Relaxed structures: MoVC2

Films of MoVC2 with (10-10) faces were cut to different thicknesses. Each has the bulk's composition, and bare surfaces. The in-plane lattice was held at the bulk's, and all atoms relaxed.

MoVC2 (P-3m1), relaxed in LDA (our DFT code):
{"group": "P-3m1", "cell": {"a": 2.849, "c": 5.421}, "sites": [["C", "2d", "1/3", "2/3", 0.2377], ["Mo", "1b", 0, 0, 0.5], ["V", "1a", 0, 0, 0]]}

MoVC2 (P-3m1), relaxed in r2SCAN+D3(BJ)-ATM (our DFT code):
{"group": "P-3m1", "cell": {"a": 2.898, "c": 5.41}, "sites": [["C", "2d", "1/3", "2/3", 0.2375], ["Mo", "1b", 0, 0, 0.5], ["V", "1a", 0, 0, 0]]}

The (10-10) surface of MoVC2 (P-3m1), 5.0 Å film, relaxed in r2SCAN (our DFT code):
8
Lattice="2.9062 0 0 0 5.4151 0 0 0 17.1356" pbc="T T F"
C 0 4.001 6.763
V 1.453 2.815 7.354
Mo 1.453 5.353 7.399
C 0 1.452 8.095
C 1.453 4.062 9.041
Mo 0 0.16 9.737
V 0 2.699 9.782
C 1.453 1.513 10.372

The (10-10) surface of MoVC2 (P-3m1), 5.0 Å film, relaxed in PBEsol (GPAW):
8
Lattice="2.8669 0 0 0 5.4582 0 0 0 17.1356" pbc="T T F"
C 0 4.041 6.787
V 1.433 2.83 7.376
Mo 1.433 5.399 7.392
C 0 1.449 8.103
C 1.433 4.109 9.033
Mo 0 0.159 9.744
V 0 2.728 9.76
C 1.433 1.516 10.349

The (10-10) surface of MoVC2 (P-3m1), 5.0 Å film, relaxed in LDA (our DFT code):
8
Lattice="2.8485 0 0 0 5.4206 0 0 0 17.1356" pbc="T T F"
C 0 4.005 6.803
V 1.424 2.81 7.387
Mo 1.424 5.364 7.396
C 0 1.445 8.108
C 1.424 4.074 9.027
Mo 0 0.156 9.739
V 0 2.709 9.748
C 1.424 1.514 10.333

The (10-10) surface of MoVC2 (P-3m1), 5.0 Å film, relaxed in r2SCAN+D3(BJ)-ATM (our DFT code):
8
Lattice="2.8983 0 0 0 5.4106 0 0 0 17.1356" pbc="T T F"
C 0 3.997 6.761
V 1.449 2.811 7.354
Mo 1.449 5.35 7.397
C 0 1.45 8.097
C 1.449 4.059 9.038
Mo 0 0.159 9.738
V 0 2.698 9.781
C 1.449 1.513 10.375

The (10-10) surface of MoVC2 (P-3m1), 7.4 Å film, relaxed in r2SCAN (our DFT code):
12
Lattice="2.9062 0 0 0 5.4151 0 0 0 19.617" pbc="T T F"
C 0 4.013 6.723
V 1.453 2.803 7.33
Mo 1.453 5.357 7.335
C 0 1.436 8.109
C 1.453 4.038 8.968
Mo 0 0.049 9.808
V 0 2.757 9.808
C 1.453 1.476 10.649
C 0 4.078 11.508
Mo 1.453 0.157 12.282
V 1.453 2.711 12.287
C 0 1.501 12.894

The (10-10) surface of MoVC2 (P-3m1), 7.4 Å film, relaxed in PBEsol (GPAW):
12
Lattice="2.8669 0 0 0 5.4582 0 0 0 19.617" pbc="T T F"
C 0 4.047 6.771
V 1.433 2.82 7.367
Mo 1.433 5.403 7.36
C 0 1.439 8.131
C 1.433 4.085 8.984
Mo 0 0.05 9.808
V 0 2.779 9.808
C 1.433 1.473 10.633
C 0 4.119 11.486
V 1.433 2.738 12.25
Mo 1.433 0.155 12.257
C 0 1.511 12.846

The (10-10) surface of MoVC2 (P-3m1), 7.4 Å film, relaxed in LDA (our DFT code):
12
Lattice="2.8485 0 0 0 5.4206 0 0 0 19.617" pbc="T T F"
C 0 4.012 6.797
V 1.424 2.8 7.389
Mo 1.424 5.368 7.372
C 0 1.436 8.143
C 1.424 4.048 8.989
Mo 0 0.049 9.808
V 0 2.76 9.808
C 1.424 1.472 10.628
C 0 4.083 11.474
Mo 1.424 0.152 12.245
V 1.424 2.72 12.228
C 0 1.508 12.82

The (10-10) surface of MoVC2 (P-3m1), 7.4 Å film, relaxed in r2SCAN+D3(BJ)-ATM (our DFT code):
12
Lattice="2.8983 0 0 0 5.4106 0 0 0 19.617" pbc="T T F"
C 0 4.009 6.726
V 1.449 2.8 7.336
Mo 1.449 5.354 7.338
C 0 1.435 8.113
C 1.449 4.034 8.97
Mo 0 0.049 9.808
V 0 2.755 9.808
C 1.449 1.475 10.647
C 0 4.074 11.504
Mo 1.449 0.155 12.279
V 1.449 2.71 12.281
C 0 1.501 12.891

The (10-10) surface of MoVC2 (P-3m1), 9.9 Å film, relaxed in r2SCAN (our DFT code):
16
Lattice="2.9062 0 0 0 5.4151 0 0 0 22.0983" pbc="T T F"
C 0 4.01 6.71
V 1.453 2.805 7.315
Mo 1.453 5.359 7.335
C 0 1.442 8.077
C 1.453 4.049 8.955
Mo 0 0.066 9.776
V 0 2.736 9.809
C 1.453 1.48 10.651
C 0 4.034 11.447
Mo 1.453 0.032 12.323
V 1.453 2.778 12.289
C 0 1.465 13.143
C 1.453 4.072 14.021
Mo 0 0.155 14.763
V 0 2.709 14.783
C 1.453 1.504 15.388

The (10-10) surface of MoVC2 (P-3m1), 9.9 Å film, relaxed in PBEsol (GPAW):
16
Lattice="2.8669 0 0 0 5.4582 0 0 0 22.0983" pbc="T T F"
C 0 4.045 6.775
V 1.433 2.819 7.37
Mo 1.433 5.405 7.371
C 0 1.443 8.117
C 1.433 4.09 8.985
Mo 0 0.064 9.796
V 0 2.759 9.818
C 1.433 1.478 10.655
C 0 4.08 11.443
Mo 1.433 0.036 12.302
V 1.433 2.799 12.28
C 0 1.467 13.113
C 1.433 4.114 13.982
Mo 0 0.153 14.727
V 0 2.739 14.728
C 1.433 1.513 15.324

The (10-10) surface of MoVC2 (P-3m1), 9.9 Å film, relaxed in LDA (our DFT code):
16
Lattice="2.8485 0 0 0 5.4206 0 0 0 22.0983" pbc="T T F"
C 0 4.009 6.81
V 1.424 2.799 7.4
Mo 1.424 5.368 7.394
C 0 1.44 8.138
C 1.424 4.053 8.999
Mo 0 0.062 9.806
V 0 2.74 9.827
C 1.424 1.476 10.657
C 0 4.043 11.441
Mo 1.424 0.037 12.292
V 1.424 2.78 12.271
C 0 1.467 13.099
C 1.424 4.08 13.96
Mo 0 0.151 14.704
V 0 2.721 14.699
C 1.424 1.51 15.289

The (10-10) surface of MoVC2 (P-3m1), 9.9 Å film, relaxed in r2SCAN+D3(BJ)-ATM (our DFT code):
16
Lattice="2.8983 0 0 0 5.4106 0 0 0 22.0983" pbc="T T F"
C 0 4.005 6.716
V 1.449 2.8 7.324
Mo 1.449 5.354 7.342
C 0 1.441 8.085
C 1.449 4.044 8.961
Mo 0 0.065 9.782
V 0 2.734 9.811
C 1.449 1.48 10.652
C 0 4.029 11.447
Mo 1.449 0.034 12.317
V 1.449 2.776 12.287
C 0 1.465 13.137
C 1.449 4.069 14.013
Mo 0 0.155 14.756
V 0 2.709 14.775
C 1.449 1.504 15.382

The (10-10) surface of MoVC2 (P-3m1), 12.4 Å film, relaxed in r2SCAN (our DFT code):
20
Lattice="2.9062 0 0 0 5.4151 0 0 0 24.5797" pbc="T T F"
C 0 4.011 6.697
V 1.453 2.804 7.306
Mo 1.453 5.358 7.319
C 0 1.439 8.06
C 1.453 4.049 8.941
Mo 0 0.065 9.77
V 0 2.736 9.782
C 1.453 1.484 10.621
C 0 4.047 11.437
Mo 1.453 0.049 12.29
V 1.453 2.757 12.29
C 0 1.467 13.143
C 1.453 4.03 13.959
Mo 0 0.034 14.81
V 0 2.778 14.797
C 1.453 1.465 15.639
C 0 4.074 16.519
Mo 1.453 0.156 17.261
V 1.453 2.71 17.274
C 0 1.503 17.883

The (10-10) surface of MoVC2 (P-3m1), 12.4 Å film, relaxed in PBEsol (GPAW):
20
Lattice="2.8669 0 0 0 5.4582 0 0 0 24.5797" pbc="T T F"
C 0 4.043 6.776
V 1.433 2.817 7.375
Mo 1.433 5.403 7.37
C 0 1.438 8.113
C 1.433 4.091 8.986
Mo 0 0.063 9.802
V 0 2.759 9.812
C 1.433 1.481 10.641
C 0 4.089 11.447
Mo 1.433 0.05 12.29
V 1.433 2.779 12.29
C 0 1.469 13.133
C 1.433 4.076 13.939
Mo 0 0.037 14.778
V 0 2.799 14.768
C 1.433 1.467 15.594
C 0 4.12 16.467
Mo 1.433 0.155 17.21
V 1.433 2.74 17.205
C 0 1.515 17.804

The (10-10) surface of MoVC2 (P-3m1), 12.4 Å film, relaxed in LDA (our DFT code):
20
Lattice="2.8485 0 0 0 5.4206 0 0 0 24.5797" pbc="T T F"
C 0 4.008 6.819
V 1.424 2.798 7.413
Mo 1.424 5.368 7.401
C 0 1.436 8.142
C 1.424 4.054 9.008
Mo 0 0.062 9.821
V 0 2.74 9.829
C 1.424 1.481 10.652
C 0 4.051 11.453
Mo 1.424 0.049 12.29
V 1.424 2.76 12.29
C 0 1.469 13.126
C 1.424 4.039 13.927
Mo 0 0.037 14.759
V 0 2.78 14.751
C 1.424 1.466 15.572
C 0 4.084 16.437
Mo 1.424 0.152 17.179
V 1.424 2.721 17.167
C 0 1.512 17.76

The (10-10) surface of MoVC2 (P-3m1), 12.4 Å film, relaxed in r2SCAN+D3(BJ)-ATM (our DFT code):
20
Lattice="2.8983 0 0 0 5.4106 0 0 0 24.5797" pbc="T T F"
C 0 4.007 6.705
V 1.449 2.801 7.317
Mo 1.449 5.354 7.328
C 0 1.438 8.07
C 1.449 4.045 8.949
Mo 0 0.064 9.778
V 0 2.734 9.789
C 1.449 1.483 10.625
C 0 4.042 11.439
Mo 1.449 0.049 12.29
V 1.449 2.755 12.29
C 0 1.467 13.14
C 1.449 4.026 13.955
Mo 0 0.034 14.802
V 0 2.775 14.79
C 1.449 1.465 15.631
C 0 4.071 16.509
Mo 1.449 0.155 17.252
V 1.449 2.709 17.263
C 0 1.503 17.874
